Relaxed structures: CSi3

In CSi3, a fraction x of the C atoms was replaced by Sn. Every composition used one cell of 16 atoms with 4 of these sites, and the atoms and the lattice relaxed.

SnC3Si12 (Fmm2), relaxed in PBEsol (GPAW):
{"group": "Fmm2", "cell": {"a": 7.179, "b": 7.228, "c": 20.214}, "sites": [["C", "4a", 0, 0, 0.045], ["C", "8b", 0.25, 0.25, 0.4426], ["Si", "4a", 0, 0, 0.3143], ["Si", "4a", 0, 0, 0.8314], ["Si", "8b", 0.25, 0.25, 0.1822], ["Si", "8c", 0, 0.1891, 0.113], ["Si", "8c", 0, 0.2349, 0.3936], ["Si", "8d", 0.2203, 0, 0.9898], ["Si", "8d", 0.2275, 0, 0.7529], ["Sn", "4a", 0, 0, 0.561]]}

SnCSi6 (I212121), relaxed in PBEsol (GPAW):
{"group": "I2_12_12_1", "cell": {"a": 5.271, "b": 5.37, "c": 20.603}, "sites": [["C", "4c", 0, 0.25, 0.4441], ["Si", "4a", 0.2118, 0, 0.75], ["Si", "4b", 0.25, 0.08, 0.5], ["Si", "4c", 0, 0.25, 0.1907], ["Si", "4c", 0, 0.25, 0.6752], ["Si", "8d", 0.1818, 0.4624, 0.3823], ["Sn", "4c", 0, 0.25, 0.9378]]}

Sn3CSi12 (Fmm2), relaxed in PBEsol (GPAW):
{"group": "Fmm2", "cell": {"a": 7.769, "b": 7.778, "c": 21.83}, "sites": [["C", "4a", 0, 0, 0.9297], ["Si", "4a", 0, 0, 0.1845], ["Si", "4a", 0, 0, 0.7024], ["Si", "8b", 0.25, 0.25, 0.3165], ["Si", "8c", 0, 0.1968, 0.9855], ["Si", "8c", 0, 0.2311, 0.2548], ["Si", "8d", 0.205, 0, 0.8768], ["Si", "8d", 0.2299, 0, 0.633], ["Sn", "4a", 0, 0, 0.4333], ["Sn", "8b", 0.25, 0.25, 0.0584]]}
